Computed properties of NaScMnCl6 (P312)

This crystal was derived from KScCoCl6 (P312) by replacing Co by Mn, then replacing K by Na.

How was it computed?
Our DFT code relaxed the cell in HSE06, with our DFT code's soft PAW datasets, plane waves to 420 eV, Gaussian smearing of 0.02 eV, and energies, forces and stresses corrected to twice the k-points along each axis by r2SCAN's change. A copy was also relaxed with r2SCAN (our DFT code) and the machine-learned potential MACE-MPA-0.

Computing times, on virtual CPUs of a shared Intel Xeon server
Method | k-points | One run
HSE06 (our DFT code) | 3×3×3 | 2.5 min on 2 CPUs
r2SCAN (our DFT code) | 5×5×4 | 2.5 min on 1 CPU
TASK (VASP) | 5×5×4 | not given
r2SCAN+rVV10 (our DFT code) | 5×5×4 | 84 s on 1 CPU
revPBE0 (our DFT code) | 3×3×3 | 1.9 min on 2 CPUs
MACE-MPA-0 | n/a | under 1 s on 1 CPU
PBEsol+DMFT (w2dynamics) | 6×6×6 | not given
One run is the wall time to compute the 9-atom cell from scratch, at fixed geometry with those k-points, plus any analysis of its bands, orbitals and charges, which differs between methods. Semilocal runs correct the energies, forces and stresses of HSE06 (our DFT code) and revPBE0 (our DFT code) for a coarse k-mesh, and a single run's time leaves them out. DMFT's k-points and times are for primitive cells, which can have fewer atoms, and one run covers its bands and all the iterations of its loop.

The formation energy's elemental references include antiferromagnetic fcc Mn. The HSE06 k-mesh is coarse, which can put its gap about 0.05 eV off. Bulk NaScMnCl6 was computed with parallel spins. At its relaxed geometry under PBEsol, the lower of two antiparallel starts ends within 15 meV per magnetic atom, so the true order is left open.

What does the calculation predict?
Property | Method and value
Band gap (eV) | HSE06 gives 4.59, r2SCAN gives 2.95
Formation energy (eV/atom) | HSE06 gives −2.026, r2SCAN gives −2.114, MACE-MPA-0 gives −1.795
Spin moment per atom (μB) | HSE06 gives 0.56, r2SCAN gives 0.56
Volume per atom (Å³) | HSE06 gives 25.34, r2SCAN gives 24.57, MACE-MPA-0 gives 27.73

Dynamical mean-field theory (PBEsol+DMFT in w2dynamics; U = 6.8 eV and J = 0.76 eV on Mn d; a static U of 4 eV on Cl p) describes the paramagnet at 600 K. Such results depend on U and J, and a gap is typically 0.6 eV off. The paramagnet is an insulator, whose states are 44% Mn d just below the gap and 0% just above. It has a gap of about 3.3 eV and unscreened d moments of up to 4.9 μB.

What is known of its stability?
At 0 K, HSE06 finds no imaginary vibration at the zone centre, though MACE-MPA-0 finds it unstable, with imaginary vibration at the zone centre (down to 74i cm⁻¹).

Where are the atoms?
The crystal is trigonal (P312). Its primitive cell in POSCAR format:
NaScMnCl6
1.0
6.4904 0 0
-3.2452 5.6209 0
0 0 6.2524
Cl Na Sc Mn
6 1 1 1
Direct
0.9941 0.3571 0.7268
0.6429 0.637 0.7268
0.363 0.0059 0.7268
0.6429 0.0059 0.2732
0.363 0.3571 0.2732
0.9941 0.637 0.2732
0 0 0
0.6667 0.3333 0.5
0.3333 0.6667 0.5